Relaxed structures: RuNi2Al3

In RuNi2Al3, a fraction x of the Ni atoms was replaced by Pt. Every composition used one cell of 12 atoms with 4 of these sites, and the atoms and the lattice relaxed.

RuNi2Al3 (P2/m), relaxed in r2SCAN (VASP):
{"group": "P2/m", "cell": {"a": 4.033, "b": 3.018, "c": 6.379, "beta": 108.42}, "sites": [["Al", "1e", 0.5, 0.5, 0], ["Al", "2n", 0.1684, 0.5, 0.3369], ["Ni", "2m", 0.3294, 0, 0.6587], ["Ru", "1a", 0, 0, 0]]}

RuNi2Al3 (P2/m), relaxed in PBEsol (VASP):
{"group": "P2/m", "cell": {"a": 4.034, "b": 3.012, "c": 6.377, "beta": 108.41}, "sites": [["Al", "1e", 0.5, 0.5, 0], ["Al", "2n", 0.1684, 0.5, 0.337], ["Ni", "2m", 0.3298, 0, 0.6593], ["Ru", "1a", 0, 0, 0]]}

Ru2Ni3PtAl6 (Cm), relaxed in PBEsol (VASP):
{"group": "Cm", "cell": {"a": 8.154, "b": 6.101, "c": 6.446, "beta": 108.51}, "sites": [["Al", "4b", 0.0843, 0.2507, 0.3365], ["Al", "4b", 0.2479, 0.2558, 0.9921], ["Al", "4b", 0.4175, 0.2581, 0.6698], ["Ni", "2a", 0.1644, 0.5, 0.6596], ["Ni", "2a", 0.1655, 0, 0.6606], ["Ni", "2a", 0.3351, 0.5, 0.3385], ["Pt", "2a", 0.3357, 0, 0.3435], ["Ru", "2a", 0.0012, 0, 0.0017], ["Ru", "2a", 0.4988, 0, 0.9993]]}

RuNiPtAl3 (C2/m), relaxed in PBEsol (VASP):
{"group": "C2/m", "cell": {"a": 8.194, "b": 6.211, "c": 6.482, "beta": 108.11}, "sites": [["Al", "4e", 0.25, 0.25, 0], ["Al", "8j", 0.0804, 0.256, 0.3297], ["Ni", "4i", 0.1664, 0.5, 0.6617], ["Pt", "4i", 0.1668, 0, 0.658], ["Ru", "2a", 0, 0, 0], ["Ru", "2b", 0, 0.5, 0]]}

Ru2NiPt3Al6 (Cm), relaxed in PBEsol (VASP):
{"group": "Cm", "cell": {"a": 8.205, "b": 6.366, "c": 6.5, "beta": 108.4}, "sites": [["Al", "4b", 0.0823, 0.2536, 0.3295], ["Al", "4b", 0.2483, 0.2577, 0.9932], ["Al", "4b", 0.4189, 0.2496, 0.6754], ["Ni", "2a", 0.1653, 0.5, 0.6606], ["Pt", "2a", 0.1654, 0, 0.6618], ["Pt", "2a", 0.3331, 0.5, 0.3413], ["Pt", "2a", 0.337, 0, 0.3399], ["Ru", "2a", 0.001, 0, 0.0002], ["Ru", "2a", 0.499, 0, 0.9998]]}

RuPt2Al3 (P2/m), relaxed in r2SCAN (VASP):
{"group": "P2/m", "cell": {"a": 4.113, "b": 3.262, "c": 6.525, "beta": 108.35}, "sites": [["Al", "1e", 0.5, 0.5, 0], ["Al", "2n", 0.1622, 0.5, 0.3245], ["Pt", "2m", 0.3311, 0, 0.6622], ["Ru", "1a", 0, 0, 0]]}

RuPt2Al3 (P2/m), relaxed in PBEsol (VASP):
{"group": "P2/m", "cell": {"a": 4.096, "b": 3.272, "c": 6.498, "beta": 108.36}, "sites": [["Al", "1e", 0.5, 0.5, 0], ["Al", "2n", 0.162, 0.5, 0.3241], ["Pt", "2m", 0.331, 0, 0.6619], ["Ru", "1a", 0, 0, 0]]}
